Relaxed structures: InGa2PAs2

In InGa2PAs2, every As atom was replaced by Sb or Bi. Each began in the structure of InGa2PAs2, and the atoms and the lattice relaxed within its symmetry.

InGa2PAs2 (I-4m2), relaxed in LDA (CP2K):
{"group": "I-4m2", "cell": {"a": 4.01, "c": 17.185}, "sites": [["As", "4f", 0, 0.5, 0.5942], ["Ga", "4e", 0, 0, 0.3254], ["In", "2a", 0, 0, 0], ["P", "2c", 0, 0.5, 0.25]]}

InGa2PSb2 (I-4m2), relaxed in LDA (CP2K):
{"group": "I-4m2", "cell": {"a": 4.214, "c": 18.054}, "sites": [["Ga", "4e", 0, 0, 0.3189], ["In", "2a", 0, 0, 0], ["P", "2c", 0, 0.5, 0.25], ["Sb", "4f", 0, 0.5, 0.5968]]}

InGa2PBi2 (I-4m2), relaxed in LDA (CP2K):
{"group": "I-4m2", "cell": {"a": 4.285, "c": 18.547}, "sites": [["Bi", "4f", 0, 0.5, 0.598], ["Ga", "4e", 0, 0, 0.3158], ["In", "2a", 0, 0, 0], ["P", "2c", 0, 0.5, 0.25]]}

InGa2PSb2 (I-4m2), held on the lattice of InGa2PAs2, relaxed in LDA (CP2K):
{"group": "I-4m2", "cell": {"a": 4.012, "c": 17.167}, "sites": [["Ga", "4e", 0, 0, 0.3174], ["In", "2a", 0, 0, 0], ["P", "2c", 0, 0.5, 0.25], ["Sb", "4f", 0, 0.5, 0.5978]]}
